Relaxed structures: Pt3Zn3Sn2

Biaxial strain was applied to Pt3Zn3Sn2 in the (010) plane. Positive strain is tensile. Indices refer to the conventional cell of the ordered crystal (Pmm2). The atoms and the rest of the lattice relaxed, so that the only stress is the imposed one.

Pt3Zn3Sn2 (Pmm2), relaxed in PBEsol (GPAW):
{"group": "Pmm2", "cell": {"a": 4.086, "b": 5.732, "c": 5.744}, "sites": [["Pt", "1c", 0.5, 0, 0.7118], ["Pt", "2h", 0.5, 0.2456, 0.1664], ["Sn", "1a", 0, 0, 0.3806], ["Sn", "1d", 0.5, 0.5, 0.6105], ["Zn", "1b", 0, 0.5, 0.2359], ["Zn", "2g", 0, 0.2416, 0.8642]]}

Pt3Zn3Sn2 (Pmm2), -2% biaxial strain in the (010) plane, relaxed in PBEsol (GPAW):
{"group": "Pmm2", "cell": {"a": 4.005, "b": 5.895, "c": 5.629}, "sites": [["Pt", "1c", 0.5, 0, 0.7107], ["Pt", "2h", 0.5, 0.2465, 0.1666], ["Sn", "1a", 0, 0, 0.3769], ["Sn", "1d", 0.5, 0.5, 0.6159], ["Zn", "1b", 0, 0.5, 0.2397], ["Zn", "2g", 0, 0.2402, 0.8619]]}

Pt3Zn3Sn2 (Pmm2), -1% biaxial strain in the (010) plane, relaxed in PBEsol (GPAW):
{"group": "Pmm2", "cell": {"a": 4.046, "b": 5.804, "c": 5.686}, "sites": [["Pt", "1c", 0.5, 0, 0.7108], ["Pt", "2h", 0.5, 0.2459, 0.1663], ["Sn", "1a", 0, 0, 0.3787], ["Sn", "1d", 0.5, 0.5, 0.6133], ["Zn", "1b", 0, 0.5, 0.2382], ["Zn", "2g", 0, 0.241, 0.8632]]}

Pt3Zn3Sn2 (Pmm2), +1% biaxial strain in the (010) plane, relaxed in PBEsol (GPAW):
{"group": "Pmm2", "cell": {"a": 4.128, "b": 5.668, "c": 5.801}, "sites": [["Pt", "1c", 0.5, 0, 0.7135], ["Pt", "2h", 0.5, 0.2455, 0.1668], ["Sn", "1a", 0, 0, 0.3822], ["Sn", "1d", 0.5, 0.5, 0.6078], ["Zn", "1b", 0, 0.5, 0.2332], ["Zn", "2g", 0, 0.2421, 0.8649]]}

Pt3Zn3Sn2 (Pmm2), +2% biaxial strain in the (010) plane, relaxed in PBEsol (GPAW):
{"group": "Pmm2", "cell": {"a": 4.169, "b": 5.602, "c": 5.858}, "sites": [["Pt", "1c", 0.5, 0, 0.7155], ["Pt", "2h", 0.5, 0.2456, 0.1672], ["Sn", "1a", 0, 0, 0.3837], ["Sn", "1d", 0.5, 0.5, 0.6048], ["Zn", "1b", 0, 0.5, 0.2306], ["Zn", "2g", 0, 0.2428, 0.8655]]}

Pt3Zn3Sn2 (Pmm2), +2% biaxial strain in the (010) plane, other dimensions held, relaxed in PBEsol (GPAW):
{"group": "Pmm2", "cell": {"a": 4.169, "b": 5.732, "c": 5.858}, "sites": [["Pt", "1c", 0.5, 0, 0.7161], ["Pt", "2h", 0.5, 0.2452, 0.1692], ["Sn", "1a", 0, 0, 0.3822], ["Sn", "1d", 0.5, 0.5, 0.606], ["Zn", "1b", 0, 0.5, 0.2259], ["Zn", "2g", 0, 0.2387, 0.8657]]}
